Relaxed structures: Zr2FePd9

In Zr2FePd9, one Zr atom in 4 was replaced by V or Ta. All runs used one cell of 24 atoms, in which the atoms and the lattice relaxed.

V substituting for Zr in Zr2FePd9 (P4/mmm), 1 in 4, spin-polarized, relaxed in r2SCAN:
{"group": "I4mm", "cell": {"a": 5.574, "c": 23.561}, "sites": [["Fe", "2a", 0, 0, 0.4981], ["Fe", "2a", 0, 0, 0.9997], ["Pd", "4b", 0, 0.5, 0.1661], ["Pd", "4b", 0, 0.5, 0.3345], ["Pd", "4b", 0, 0.5, 0.4993], ["Pd", "8c", 0.2473, 0.2473, 0.9183], ["Pd", "8c", 0.2474, 0.2474, 0.7513], ["Pd", "8c", 0.2499, 0.2499, 0.0802], ["V", "2a", 0, 0, 0.8381], ["Zr", "2a", 0, 0, 0.1652], ["Zr", "2a", 0, 0, 0.3362], ["Zr", "2a", 0, 0, 0.6637]]}

V substituting for Zr in Zr2FePd9 (P4/mmm), 1 in 4, spin-polarized, relaxed in PBEsol:
{"group": "I4mm", "cell": {"a": 5.531, "c": 23.343}, "sites": [["Fe", "2a", 0, 0, 0.4981], ["Fe", "2a", 0, 0, 0], ["Pd", "4b", 0, 0.5, 0.1663], ["Pd", "4b", 0, 0.5, 0.3347], ["Pd", "4b", 0, 0.5, 0.4991], ["Pd", "8c", 0.2461, 0.2461, 0.9179], ["Pd", "8c", 0.2469, 0.2469, 0.7519], ["Pd", "8c", 0.25, 0.25, 0.08], ["V", "2a", 0, 0, 0.8377], ["Zr", "2a", 0, 0, 0.1648], ["Zr", "2a", 0, 0, 0.3363], ["Zr", "2a", 0, 0, 0.6638]]}

Ta substituting for Zr in Zr2FePd9 (P4/mmm), 1 in 4, spin-polarized, relaxed in r2SCAN:
{"group": "I4mm", "cell": {"a": 5.584, "c": 23.639}, "sites": [["Fe", "2a", 0, 0, 0.0005], ["Fe", "2a", 0, 0, 0.5], ["Pd", "4b", 0, 0.5, 0.1667], ["Pd", "4b", 0, 0.5, 0.3343], ["Pd", "4b", 0, 0.5, 0.4992], ["Pd", "8c", 0.247, 0.247, 0.9175], ["Pd", "8c", 0.2475, 0.2475, 0.7516], ["Pd", "8c", 0.25, 0.25, 0.0807], ["Ta", "2a", 0, 0, 0.8374], ["Zr", "2a", 0, 0, 0.1632], ["Zr", "2a", 0, 0, 0.3364], ["Zr", "2a", 0, 0, 0.6628]]}

Ta substituting for Zr in Zr2FePd9 (P4/mmm), 1 in 4, spin-polarized, relaxed in PBEsol:
{"group": "I4mm", "cell": {"a": 5.548, "c": 23.412}, "sites": [["Fe", "2a", 0, 0, 0.0006], ["Fe", "2a", 0, 0, 0.4999], ["Pd", "4b", 0, 0.5, 0.1664], ["Pd", "4b", 0, 0.5, 0.3345], ["Pd", "4b", 0, 0.5, 0.4993], ["Pd", "8c", 0.2472, 0.2472, 0.9181], ["Pd", "8c", 0.2478, 0.2478, 0.7515], ["Pd", "8c", 0.2499, 0.2499, 0.5802], ["Ta", "2a", 0, 0, 0.8373], ["Zr", "2a", 0, 0, 0.1632], ["Zr", "2a", 0, 0, 0.3365], ["Zr", "2a", 0, 0, 0.663]]}
